Relaxed structures: SnTi2O6

Biaxial strain was applied to SnTi2O6 in the (001) plane. Positive strain is tensile. Indices refer to the conventional cell of the ordered crystal (C2). On the hexagonal axes of the simpler crystal in which Ti and Sn aren't told apart, (001) is of the type {0001}. The atoms and the rest of the lattice relaxed, so that the only stress is the imposed one.

SnTi2O6 (C2), +0.5% biaxial strain in the (001) plane, relaxed in PBEsol:
{"group": "C2", "cell": {"a": 9.91, "b": 5.585, "c": 6.166, "beta": 90.68}, "sites": [["O", "4c", 0.0735, 0.6667, 0.272], ["O", "4c", 0.1419, 0.2686, 0.6237], ["O", "4c", 0.2153, 0.0633, 0.0485], ["Sn", "2b", 0, 0.4675, 0.5], ["Ti", "4c", 0.2319, 0.7676, 0.1632]]}

SnTi2O6 (C2), +1% biaxial strain in the (001) plane, relaxed in PBEsol:
{"group": "C2", "cell": {"a": 9.96, "b": 5.613, "c": 6.17, "beta": 90.72}, "sites": [["O", "4c", 0.0754, 0.668, 0.2744], ["O", "4c", 0.1405, 0.2714, 0.6254], ["O", "4c", 0.2158, 0.0592, 0.0454], ["Sn", "2b", 0, 0.4697, 0.5], ["Ti", "4c", 0.2328, 0.7665, 0.1635]]}

SnTi2O6 (C2), +1.5% biaxial strain in the (001) plane, relaxed in PBEsol:
{"group": "C2", "cell": {"a": 10.009, "b": 5.641, "c": 6.177, "beta": 90.77}, "sites": [["O", "4c", 0.0774, 0.6696, 0.277], ["O", "4c", 0.1391, 0.2745, 0.6273], ["O", "4c", 0.2162, 0.0546, 0.0419], ["Sn", "2b", 0, 0.4721, 0.5], ["Ti", "4c", 0.2337, 0.7653, 0.1637]]}

SnTi2O6 (C2), +1.5% biaxial strain in the (001) plane, other dimensions held, relaxed in PBEsol:
{"group": "C2", "cell": {"a": 10.009, "b": 5.641, "c": 6.16, "beta": 90.65}, "sites": [["O", "4c", 0.0772, 0.6689, 0.2763], ["O", "4c", 0.1393, 0.2735, 0.6269], ["O", "4c", 0.2161, 0.0563, 0.0436], ["Sn", "2b", 0, 0.4709, 0.5], ["Ti", "4c", 0.2336, 0.7659, 0.1636]]}
